Relaxed structures: HfSiC2

One point defect at a time was put into HfSiC2: Hf vacancy; Si-on-Hf antisite. The perfect cell has 28 atoms. Its lattice was held, and the atoms relaxed.

A neutral Hf vacancy in HfSiC2 (R3m), 28-atom cell, spin-polarized, relaxed in r2SCAN (VASP):
{"group": "R3", "cell": {"a": 8.728, "c": 16.676}, "sites": [["C", "3a", 0, 0, 0.0211], ["C", "3a", 0, 0, 0.4913], ["C", "9b", 0.0473, 0.806, 0.6725], ["C", "9b", 0.057, 0.8153, 0.1584], ["C", "9b", 0.1423, 0.4287, 0.0094], ["C", "9b", 0.1502, 0.4412, 0.4853], ["Hf", "9b", 0.0549, 0.8095, 0.5406], ["Hf", "9b", 0.1447, 0.4196, 0.8761], ["Si", "3a", 0, 0, 0.3779], ["Si", "9b", 0.0501, 0.8093, 0.0445], ["Si", "9b", 0.1465, 0.4338, 0.3744]]}

A neutral Si-on-Hf antisite in HfSiC2 (R3m), 28-atom cell, relaxed in r2SCAN (VASP):
{"group": "R3", "cell": {"a": 8.728, "c": 16.676}, "sites": [["C", "3a", 0, 0, 0.4916], ["C", "3a", 0, 0, 0.9953], ["C", "9b", 0.0462, 0.8086, 0.6749], ["C", "9b", 0.0516, 0.8132, 0.1549], ["C", "9b", 0.1401, 0.4299, 0.0096], ["C", "9b", 0.1571, 0.4483, 0.494], ["Hf", "9b", 0.0498, 0.808, 0.5423], ["Hf", "9b", 0.144, 0.4256, 0.8757], ["Si", "3a", 0, 0, 0.3777], ["Si", "3a", 0, 0, 0.8711], ["Si", "9b", 0.0491, 0.8101, 0.0409], ["Si", "9b", 0.1455, 0.4322, 0.3791]]}

A neutral Si-on-Hf antisite in HfSiC2 (R3m), 28-atom cell, relaxed in PBEsol (GPAW):
{"group": "R3", "cell": {"a": 8.696, "c": 16.719}, "sites": [["C", "3a", 0, 0, 0.4911], ["C", "3a", 0, 0, 0.9952], ["C", "9b", 0.0463, 0.8087, 0.6751], ["C", "9b", 0.0513, 0.8127, 0.1544], ["C", "9b", 0.14, 0.4298, 0.0098], ["C", "9b", 0.1567, 0.4481, 0.4939], ["Hf", "9b", 0.0498, 0.8082, 0.5429], ["Hf", "9b", 0.1442, 0.4263, 0.8763], ["Si", "3a", 0, 0, 0.3771], ["Si", "3a", 0, 0, 0.8721], ["Si", "9b", 0.0489, 0.8103, 0.0403], ["Si", "9b", 0.1452, 0.4319, 0.3789]]}
